Relaxed structures: TiNbC2

In TiNbC2, one C atom in 14 was replaced by B or N. All runs used one cell of 28 atoms, in which the atoms and the lattice relaxed.

B substituting for C in TiNbC2 (R-3m), 1 in 14, relaxed in PBE (Quantum ESPRESSO):
{"group": "R3", "cell": {"a": 8.287, "c": 15.281}, "sites": [["B", "3a", 0, 0, 0.7523], ["C", "3a", 0, 0, 0.2482], ["C", "9b", 0.0473, 0.2375, 0.4185], ["C", "9b", 0.0483, 0.2385, 0.9146], ["C", "9b", 0.1428, 0.7134, 0.7519], ["C", "9b", 0.1432, 0.715, 0.2481], ["Nb", "3a", 0, 0, 0.9997], ["Nb", "9b", 0.0475, 0.2401, 0.6659], ["Nb", "9b", 0.1429, 0.7144, 0.0002], ["Ti", "3a", 0, 0, 0.4996], ["Ti", "9b", 0.0468, 0.2376, 0.1664], ["Ti", "9b", 0.1385, 0.7152, 0.5011]]}

N substituting for C in TiNbC2 (R-3m), 1 in 14, relaxed in PBE (Quantum ESPRESSO):
{"group": "R3", "cell": {"a": 8.251, "c": 15.26}, "sites": [["C", "3a", 0, 0, 0.2482], ["C", "9b", 0.0466, 0.2379, 0.9146], ["C", "9b", 0.0479, 0.2388, 0.4186], ["C", "9b", 0.1423, 0.7136, 0.2479], ["C", "9b", 0.1427, 0.715, 0.7521], ["N", "3a", 0, 0, 0.7526], ["Nb", "3a", 0, 0, 0.0005], ["Nb", "9b", 0.0472, 0.2397, 0.6658], ["Nb", "9b", 0.142, 0.7134, 0.0002], ["Ti", "3a", 0, 0, 0.5], ["Ti", "9b", 0.0475, 0.2384, 0.1666], ["Ti", "9b", 0.1419, 0.7131, 0.5005]]}
